Fe3Ni3Pt8In2 (Fmm2)

This crystal was derived from Fe3Pt4Al (Pmmm) by replacing Al by In, then replacing 50% of the Fe by Ni in an ordered pattern.

r2SCAN: meta-GGA DFT (our DFT code), gave the structure
HSE06: hybrid DFT (our DFT code), at the r2SCAN geometry
PBEsol: plane-wave DFT (our DFT code), relaxed for itself

Computing times, on virtual CPUs of a shared AMD EPYC server
Method | k-points | One run
r2SCAN (our DFT code) | 6×6×6 | 5.4 min on 2 CPUs
r2SCAN (VASP) | 6×6×6 | not given
PBEsol (our DFT code) | 6×6×6 | 5.1 min on 2 CPUs
OFR2 (VASP) | 6×6×6 | not given
r2SCAN+rVV10 (our DFT code) | 6×6×6 | 2.7 min on 2 CPUs
HSE06 (our DFT code) | 6×6×6 | 4.9 min on 16 CPUs
One run is the wall time to compute the 16-atom cell from scratch, at fixed geometry with those k-points, plus any analysis of its bands, orbitals and charges, which differs between methods.

r2SCAN tends to overstate a metal's moments. HSE06 tends to make a metal's bands too wide and its moments too large, so a GGA is often nearer to measurement. The density of states is a broadened average over interpolated bands, and can be 20% or more from the value at the Fermi level itself. Bulk Fe3Ni3Pt8In2 was computed with parallel spins. At its relaxed geometry under PBEsol, the lower of two antiparallel starts ends about 40 meV per magnetic atom higher, and no other order was tried.

The crystal is orthorhombic, Fmm2 (No. 42), with a = 7.530 Å, b = 7.852 Å, c = 15.683 Å. Its sites are In 8c (0, 0.265, 0.0017); Fe 8c (0, 0.247, 0.2485), 4a (0, 0, 0.8660); Ni 4a (0, 0, 0.6366), 4a (0, 0, 0.1315), 4a (0, 0, 0.3659); Pt 8d (0.248, 0, 0.2498), 8d (0.264, 0, 0.4997), 8b (1/4, 1/4, 0.1308), 8b (1/4, 1/4, 0.3695).

Method | Formation energy (eV/atom) | Spin moment per atom (μB) | Volume per atom (Å³) | Density of states within 0.4 eV of E_F (states/eV per atom)
r2SCAN | −0.337 | 0.90 | 14.49 | 0.55
HSE06 | n/a | 0.95 | n/a | 0.30
PBEsol | −0.243 | 0.80 | 14.15 | 0.77

It has no band gap in r2SCAN, and the states at the Fermi level are mainly Pt d, Ni d and Fe d. It has none in HSE06 either.

At 0 K, the machine-learned potential MACE-MPA-0 finds no imaginary vibration in a supercell of 64 atoms. Its r2SCAN energy of mixing from Fe3Pt4In and Ni3Pt4In in the Pmmm structure is −48 meV/atom.